Relaxed structures: Ag3PSe4

In Ag3PSe4, one Ag atom in 12 (site 2 of 2) was replaced by Al, Cr or Ge. All runs used one cell of 32 atoms, in which the atoms and the lattice relaxed.

Al substituting for Ag (site 2 of 2) in Ag3PSe4 (Pmn21), 1 in 12, relaxed in r2SCAN:
32
Lattice="0.0983 -7.44 6.4343 -0.2344 7.6336 6.6457 -7.9127 0.0863 -6.458" pbc="T T T"
Ag -6.423 -1.951 -2.832
Se -4.105 0.582 -0.717
Se -5.705 -2.679 -0.394
Ag -7.844 -1.119 0.107
P -3.985 -1.431 0.228
Ag -5.495 -5.33 0.405
Ag -2.365 2.124 0.511
Ag -5.705 2.274 0.56
Se -0.032 -0.283 2.454
Se -4.261 6.317 2.533
Se -3.908 -1.302 2.55
Se -7.658 -1.125 2.815
Ag -3.502 -6.252 2.866
Se -1.743 -4.374 2.866
Se -5.918 -4.821 3.019
Ag -4.486 1.26 3.046
Se -6.328 3.095 2.97
Se -2.004 2.631 3.062
Al -5.904 -2.416 3.484
P -0.162 1.564 3.677
Ag -2.111 5.288 3.684
Ag -1.462 -1.884 3.864
Se 0.031 -5.759 5.637
Ag -7.976 -0.643 5.643
Se -4.018 0.758 5.775
Se -0.153 1.393 5.884
Se -5.86 -2.387 5.992
Se -2.282 -2.543 6.232
Se -2.34 5.172 6.319
P -4.006 -1.246 6.745
Ag -2.463 2.503 7.022
P -0.298 1.811 9.982

Al substituting for Ag (site 2 of 2) in Ag3PSe4 (Pmn21), 1 in 12, relaxed in PBEsol:
32
Lattice="0.0563 -7.3385 6.3304 -0.1931 7.517 6.5248 -7.7857 0.0498 -6.3448" pbc="T T T"
Ag -6.374 -1.97 -2.793
Se -4.056 0.587 -0.762
Se -5.608 -2.709 -0.412
Se -5.861 4.916 -0.408
Ag -7.71 -1.187 0.022
P -3.908 -1.418 0.235
Ag -5.417 -5.28 0.41
Ag -2.4 2.085 0.525
Ag -5.602 2.295 0.506
Se -0.079 -0.306 2.359
Se -3.842 -1.238 2.555
Se -4.176 6.177 2.56
Se -7.559 -1.098 2.708
Ag -3.488 -6.2 2.801
Se -1.781 -4.328 2.816
Ag -4.295 1.321 2.911
Se -6.226 3.004 2.936
Se -5.817 -4.823 2.977
Se -1.979 2.668 3.026
Al -5.825 -2.412 3.425
P -0.162 1.524 3.626
Ag -2.018 5.274 3.681
Ag -1.483 -1.877 3.792
Ag -7.83 -0.706 5.547
Se -0.018 -5.709 5.61
Se -3.961 0.725 5.621
Se -0.145 1.339 5.846
Se -2.211 -2.582 6.141
Se -2.202 5.05 6.259
P -3.935 -1.266 6.653
Ag -2.442 2.423 6.881
P -0.308 1.72 9.827

Al substituting for Ag (site 2 of 2) in Ag3PSe4 (Pmn21), 1 in 12, relaxed in r2SCAN+rVV10:
32
Lattice="0.1005 -7.4018 6.3561 -0.2168 7.5941 6.5643 -7.8235 0.0802 -6.3902" pbc="T T T"
Ag -6.406 -1.915 -2.742
Se -4.076 0.532 -0.77
Se -5.559 -2.769 -0.404
Se -5.932 5.018 -0.438
Ag -7.707 -1.219 0.025
P -3.891 -1.457 0.218
Ag -5.394 -5.423 0.401
Ag -5.599 2.323 0.491
Ag -2.446 2.051 0.571
Se -0.048 -0.261 2.39
Se -3.843 -1.262 2.528
Se -4.232 6.257 2.524
Se -7.543 -1.053 2.717
Ag -3.446 -6.251 2.78
Se -1.776 -4.319 2.827
Ag -4.442 1.293 2.939
Se -6.27 3.115 2.912
Se -5.836 -4.797 2.984
Se -1.995 2.665 3.08
Al -5.838 -2.392 3.419
P -0.16 1.565 3.647
Ag -2.048 5.334 3.652
Ag -1.457 -1.843 3.847
Se 0.003 -5.63 5.609
Ag -7.838 -0.545 5.588
Se -3.912 0.694 5.647
Se -0.122 1.326 5.847
Se -2.255 -2.616 6.177
Se -2.197 5.147 6.272
P -3.952 -1.284 6.663
Ag -2.406 2.478 6.904
P -0.318 1.833 9.872

Cr substituting for Ag (site 2 of 2) in Ag3PSe4 (Pmn21), 1 in 12, spin-polarized, relaxed in r2SCAN:
32
Lattice="-0.015 -7.3186 6.6487 0.013 7.3383 6.6703 -7.955 -0.0251 -6.6584" pbc="T T T"
Ag -6.355 -2.036 -2.895
Se -7.954 -5.953 -0.833
Se -3.984 0.476 -0.804
Se -5.736 4.668 -0.471
Se -5.769 -2.674 -0.404
Ag -7.927 6.108 -0.416
Ag -7.95 -1.205 -0.322
P -3.996 -1.486 0.261
Ag -5.606 -5.283 0.476
Ag -2.344 2.038 0.478
Ag -5.605 2.079 0.454
Se -4.034 -1.415 2.518
Se -7.883 -0.529 2.547
Se -0.027 -0.435 2.497
Se -3.962 5.911 2.479
Ag -4.019 -6.167 2.98
Se -1.823 -4.691 2.975
Se -6.189 -4.643 2.97
Ag -4.013 1.176 2.994
Se -6.179 2.674 2.953
Se -1.832 2.667 2.983
P -7.949 1.467 3.611
P -0.033 1.498 3.614
Cr -6.271 -2.123 3.704
Ag -1.629 -2.045 3.771
Ag -1.577 5.273 3.814
Se -0.007 1.397 5.834
Se -3.965 0.493 5.85
Se -2.167 -2.655 6.276
Se -2.173 4.684 6.326
P -3.961 -1.473 6.903
Ag -2.348 2.059 7.147

Cr substituting for Ag (site 2 of 2) in Ag3PSe4 (Pmn21), 1 in 12, spin-polarized, relaxed in PBEsol:
32
Lattice="-0.0037 -7.2466 6.5122 0.016 7.2595 6.5262 -7.8347 -0.0173 -6.5266" pbc="T T T"
Ag -6.281 -2.014 -2.87
Se -3.919 0.493 -0.853
Se -7.827 -5.906 -0.739
Se -5.662 4.587 -0.476
Ag -7.784 6.032 -0.46
Se -5.707 -2.666 -0.411
Ag -7.82 -1.19 -0.372
P -3.939 -1.462 0.257
Ag -5.487 2.059 0.441
Ag -5.489 -5.201 0.453
Ag -2.339 2.031 0.461
Se -7.728 -0.555 2.43
Se -0.036 -0.445 2.383
Se -3.982 -1.426 2.548
Se -3.887 5.873 2.502
Ag -3.968 -6.073 2.877
Se -1.817 -4.621 2.928
Se -6.064 -4.542 2.913
Ag -3.954 1.142 2.884
Se -6.043 2.667 2.9
Se -1.846 2.652 2.935
P -7.818 1.445 3.544
Cr -6.189 -2.088 3.637
P -0.035 1.479 3.556
Ag -1.567 -2.041 3.685
Ag -1.507 5.191 3.708
Se -3.897 0.509 5.673
Se -0.002 1.381 5.793
Se -2.094 -2.654 6.156
Se -2.103 4.619 6.195
P -3.882 -1.446 6.773
Ag -2.338 2.062 6.986

Cr substituting for Ag (site 2 of 2) in Ag3PSe4 (Pmn21), 1 in 12, spin-polarized, relaxed in r2SCAN+rVV10:
32
Lattice="-0.0222 -7.2973 6.5721 0.0255 7.3177 6.5944 -7.8677 -0.0363 -6.5852" pbc="T T T"
Ag -6.325 -2.015 -2.867
Se -7.871 -5.936 -0.801
Se -3.925 0.43 -0.838
Se -5.666 4.617 -0.463
Se -5.703 -2.709 -0.403
Ag -7.85 -1.214 -0.352
Ag -7.815 6.092 -0.421
P -3.942 -1.514 0.26
Ag -5.497 2.046 0.441
Ag -5.512 -5.298 0.461
Ag -2.353 2.005 0.49
Se -0.041 -0.396 2.429
Se -3.986 -1.422 2.512
Se -7.799 -0.501 2.477
Se -3.911 5.881 2.477
Ag -4 -6.157 2.919
Se -6.129 -4.605 2.93
Ag -3.983 1.165 2.927
Se -6.108 2.695 2.914
Se -1.843 -4.651 2.962
Se -1.842 2.689 2.975
P -0.04 1.521 3.578
Cr -6.233 -2.1 3.662
Ag -1.573 -2.027 3.74
Ag -1.521 5.279 3.778
Se -3.901 0.448 5.741
Se 0.003 1.397 5.795
Se -2.115 -2.687 6.225
Se -2.104 4.64 6.275
P -3.905 -1.5 6.827
Ag -2.349 2.03 7.076
P 0.002 1.515 10.155

Ge substituting for Ag (site 2 of 2) in Ag3PSe4 (Pmn21), 1 in 12, relaxed in r2SCAN:
32
Lattice="0.1928 -7.3627 6.5769 0.0246 7.4733 6.6958 -8.0978 0.0373 -6.7663" pbc="T T T"
P -7.966 1.371 -3.198
Ag -6.539 -2.066 -3.028
Se -7.86 0.978 -1.011
Se -5.514 -2.798 -0.645
Se -4.228 0.643 -0.398
Ag -7.824 6.855 -0.36
Ag -7.798 -1.624 -0.215
Ag -6.655 2.99 0.113
P -3.949 -1.465 0.223
Ag -2.485 2.047 0.84
Se -7.862 -0.241 2.425
Se -4.109 -1.547 2.493
Se -0.153 -0.594 2.473
Se -4.066 6.014 2.508
Se -5.8 -5.156 2.669
Se -1.746 -4.699 2.736
Se -6.098 2.878 2.66
Ge -6.477 -2.514 2.915
Se -1.549 2.735 3.141
Ag -4.006 1.128 3.246
P -7.943 1.811 3.346
Ag -3.545 -6.495 3.59
Ag -1.635 -2.237 3.833
Ag -1.835 5.832 3.885
Se -5.964 -2.268 5.333
Se -0.008 -5.533 5.647
Se -3.542 0.786 5.943
Se -2.099 -2.652 6.337
Se -1.931 5.147 6.366
Ag -5.76 1.839 6.748
P -3.801 -1.266 6.84
Ag -1.64 2.486 6.811

Ge substituting for Ag (site 2 of 2) in Ag3PSe4 (Pmn21), 1 in 12, relaxed in PBEsol:
32
Lattice="0.1779 -7.248 6.469 -0.0227 7.3692 6.601 -7.8969 0.0497 -6.6284" pbc="T T T"
P -7.778 1.368 -3.09
Ag -6.459 -2.023 -2.907
Se -7.663 0.957 -0.893
Se -5.355 -2.79 -0.631
Se -4.144 0.681 -0.383
Ag -7.629 6.802 -0.295
Ag -7.573 -1.616 -0.126
P -3.805 -1.42 0.25
Ag -6.524 2.996 0.15
Ag -2.453 2.117 0.828
Se -0.207 -0.596 2.417
Se -7.739 -0.256 2.361
Se -4.024 -1.45 2.521
Se -4.048 5.85 2.504
Se -5.617 -5.065 2.653
Se -1.789 -4.663 2.691
Se -5.968 2.893 2.654
Ge -6.394 -2.465 2.816
Se -1.563 2.762 3.133
Ag -3.927 1.188 3.162
Ag -3.5 -6.489 3.554
Ag -1.664 -2.254 3.731
Ag -1.829 5.673 3.822
Se -5.81 -2.183 5.28
Se -0.039 -5.42 5.609
Se -3.499 0.834 5.812
Se -2.051 -2.61 6.223
Se -1.824 5.065 6.294
P -3.778 -1.229 6.709
Ag -5.654 1.869 6.692
Ag -1.622 2.453 6.719
P 0.09 1.746 9.972

Ge substituting for Ag (site 2 of 2) in Ag3PSe4 (Pmn21), 1 in 12, relaxed in r2SCAN+rVV10:
32
Lattice="0.1457 -7.2956 6.4829 0.013 7.4276 6.6253 -7.9618 0.0075 -6.6484" pbc="T T T"
P -7.867 1.367 -3.091
Ag -6.566 -2.014 -3.006
Se -7.73 0.875 -0.932
Se -5.319 -2.821 -0.743
Se -4.17 0.629 -0.345
Ag -7.59 -1.761 -0.077
Ag -6.578 2.94 0.122
P -3.831 -1.482 0.237
Ag -2.508 2.06 0.94
Se -0.29 -0.497 2.378
Se -7.786 -0.226 2.416
Se -4.086 -1.602 2.487
Se -4.072 5.952 2.508
Se -5.735 -5.119 2.666
Se -1.807 -4.631 2.695
Se -6.045 2.891 2.666
Ge -6.459 -2.548 2.8
Ag -4.1 1.056 3.209
Se -1.565 2.801 3.209
Ag -3.492 -6.478 3.582
Ag -1.605 -2.197 3.818
Ag -1.821 5.754 3.835
Se -5.87 -2.296 5.228
Se -0.077 -5.459 5.598
Se -3.501 0.772 5.85
Ag -7.411 -0.475 6.125
Se -2.066 -2.649 6.303
Se -1.803 5.139 6.338
Ag -5.673 1.881 6.685
Ag -1.622 2.481 6.712
P -3.778 -1.269 6.753
P 0.078 1.807 9.999
